Computed properties of Ge2InSb3Te4Se4 (Cm)

This crystal was built from Ge2BiSb3Te8 (Cm; itself made from GeSb2Te4 by substitution) by replacing 50% of the Te by Se in an ordered pattern, then replacing Bi by In.

We optimised the atoms and lattice with plane-wave PBEsol, keeping the symmetry. We then ran r2SCAN on the result. For comparison we relaxed it with the machine-learned potential PET-OMAD-S.

Computing times, on virtual CPUs of a shared Intel Xeon (Granite Rapids) server
Method | k-points | One run
PBEsol | 6×6×3 | 4.4 min on 2 CPUs
r2SCAN | 6×6×3 | 3.9 min on 2 CPUs
PET-OMAD-S | n/a | under 1 s on 1 CPU
One run is the wall time to compute the 14-atom cell from scratch, at fixed geometry with those k-points, plus any analysis of its bands, orbitals and charges, which differs between methods.

A machine-learned potential finds that this structure, once disturbed, distorts and gains at least 15 meV per atom. The density of states is a broadened average over interpolated bands, and can be 20% or more from the value at the Fermi level itself.

The crystal is monoclinic (Cm). Its primitive cell in extended XYZ format, in Å:
14
Lattice="-6.3778 -2.866 0.1286 -6.3778 2.866 0.1286 5.1078 0 -10.87" pbc="T T T"
Ge -12.709 0 0.166
Ge 2.532 0 -5.553
Sb 1.344 0 -9.528
Sb -5.264 0 -2.914
Sb -1.309 0 -4.116
Te -8.667 0 -7.616
Te -0.055 0 -6.665
Te -11.335 0 -2.275
Te -2.494 0 -1.188
Se -5.218 0 -9.048
Se -3.882 0 -5.244
Se -7.825 0 -3.684
Se -1.105 0 -10.717
In -2.649 0 -8.496

Property | PBEsol | PET-OMAD-S | r2SCAN
Formation energy (eV/atom) | −0.109 | −0.119 | n/a
Volume per atom (Å³) | 28.12 | 27.98 | n/a
Density of states within 0.4 eV of E_F (states/eV per atom) | 0.28 | n/a | 0.21

It has no band gap in PBEsol.

At 0 K, PET-OMAD-S finds it unstable, with imaginary vibration at the zone centre (down to 78i cm⁻¹).